Crystal record: CdGe2SnO5 (P3m1)

CdGe2SnO5 was derived from ZnGe2SnO5 (P3m1; itself made from Ge2Sb2Te5 by substitution) by replacing Zn by Cd.

We optimised the atoms and lattice with plane-wave rVV10 in our DFT code, keeping the symmetry.

Computing times, on virtual CPUs of a shared Intel Xeon (Granite Rapids) server
Method | k-points | One run
rVV10 (our DFT code) | 11×11×2 | 94 s on 1 CPU
r2SCAN+rVV10 (VASP) | 11×11×2 | not given
HSE06 (VASP) | 6×6×1 | not given
One run is the wall time to compute the 9-atom cell from scratch, at fixed geometry with those k-points, plus any analysis of its bands, orbitals and charges, which differs between methods.

A machine-learned potential finds that this structure, once disturbed, distorts and gains at least 211 meV per atom. The density of states is a broadened average over interpolated bands, and can be 20% or more from the value at the Fermi level itself. The geometry comes from the rVV10 functional, which tends to make lattice constants too large, by up to about 3%.

data_CdGe2SnO5
_symmetry_space_group_name_H-M 'P3m1'
_symmetry_Int_Tables_number 156
_cell_length_a 3.361
_cell_length_b 3.361
_cell_length_c 13.873
_cell_angle_alpha 90
_cell_angle_beta 90
_cell_angle_gamma 120
loop_
_atom_site_label
_atom_site_fract_x
_atom_site_fract_y
_atom_site_fract_z
O1 0 0 0.0307
O2 0.6667 0.3333 0.7929
O3 0.3333 0.6667 0.2683
O4 0.3333 0.6667 0.5728
O5 0.6667 0.3333 0.4094
Cd1 0 0 0.6276
Ge1 0.3333 0.6667 0.8576
Ge2 0.6667 0.3333 0.0951
Sn1 0 0 0.3456

Formation energy (eV/atom): rVV10 gives −1.101
Volume per atom (Å³): rVV10 gives 15.08
Density of states at E_F (states/eV per atom): rVV10 gives 0.10

It has no band gap in rVV10, and the states at the Fermi level are mainly O p.